Relaxed structures: BaLaAgS3

In BaLaAgS3, every Ag atom was replaced by Cu or Au. Each began in the structure of BaLaAgS3, and the atoms and the lattice relaxed within its symmetry.

BaLaCuS3 (Cmcm), unstable to distortion according to a learned potential, relaxed in HSE06:
{"group": "Cmcm", "cell": {"a": 4.152, "b": 13.535, "c": 10.797}, "sites": [["Ba", "4c", 0, 0.2535, 0.25], ["Cu", "4c", 0, 0.47, 0.75], ["La", "4a", 0, 0, 0], ["S", "4c", 0, 0.0699, 0.75], ["S", "8f", 0, 0.3658, 0.5759]]}

BaLaAuS3 (Cmcm), relaxed in PBEsol:
{"group": "Cmcm", "cell": {"a": 4.163, "b": 13.518, "c": 10.611}, "sites": [["Au", "4c", 0, 0.4691, 0.75], ["Ba", "4c", 0, 0.2525, 0.25], ["La", "4a", 0, 0, 0], ["S", "4c", 0, 0.0792, 0.75], ["S", "8f", 0, 0.3592, 0.5629]]}

BaLaAuS3 (Cmcm), relaxed in r2SCAN:
{"group": "Cmcm", "cell": {"a": 4.226, "b": 13.77, "c": 10.759}, "sites": [["Au", "4c", 0, 0.4664, 0.75], ["Ba", "4c", 0, 0.2528, 0.25], ["La", "4a", 0, 0, 0], ["S", "4c", 0, 0.0786, 0.75], ["S", "8f", 0, 0.3607, 0.5619]]}

BaLaAuS3 (Cmcm), held on the lattice of BaLaAgS3, relaxed in HSE06:
{"group": "Cmcm", "cell": {"a": 4.248, "b": 13.798, "c": 10.797}, "sites": [["Au", "4c", 0, 0.4691, 0.75], ["Ba", "4c", 0, 0.2519, 0.25], ["La", "4a", 0, 0, 0], ["S", "4c", 0, 0.0796, 0.75], ["S", "8f", 0, 0.3628, 0.5633]]}

BaLaAuS3 (Cmcm), held on the lattice of BaLaAgS3, relaxed in PBEsol:
{"group": "Cmcm", "cell": {"a": 4.191, "b": 13.534, "c": 10.636}, "sites": [["Au", "4c", 0, 0.4697, 0.75], ["Ba", "4c", 0, 0.2523, 0.25], ["La", "4a", 0, 0, 0], ["S", "4c", 0, 0.0793, 0.75], ["S", "8f", 0, 0.36, 0.5632]]}

BaLaAuS3 (Cmcm), held on the lattice of BaLaAgS3, relaxed in r2SCAN:
{"group": "Cmcm", "cell": {"a": 4.258, "b": 13.794, "c": 10.793}, "sites": [["Au", "4c", 0, 0.4664, 0.75], ["Ba", "4c", 0, 0.2529, 0.25], ["La", "4a", 0, 0, 0], ["S", "4c", 0, 0.0786, 0.75], ["S", "8f", 0, 0.3615, 0.562]]}
